Relaxed structures: Sn2SSeTe2

In Sn2SSeTe2, every Sn atom was replaced by Ge or Pb. Each began in the structure of Sn2SSeTe2, and the atoms and the lattice relaxed within its symmetry.

Ge2SSeTe2 (C2), held on the lattice of Sn2SSeTe2, relaxed in PBEsol (doubtful):
{"group": "C2", "cell": {"a": 12.849, "b": 6.252, "c": 4.935, "beta": 109.49}, "sites": [["Ge", "4c", 0.1224, 0.8982, 0.8853], ["S", "2a", 0, 0.1143, 0], ["Se", "2b", 0, 0.6765, 0.5], ["Te", "4c", 0.211, 0.5814, 0.2636]]}
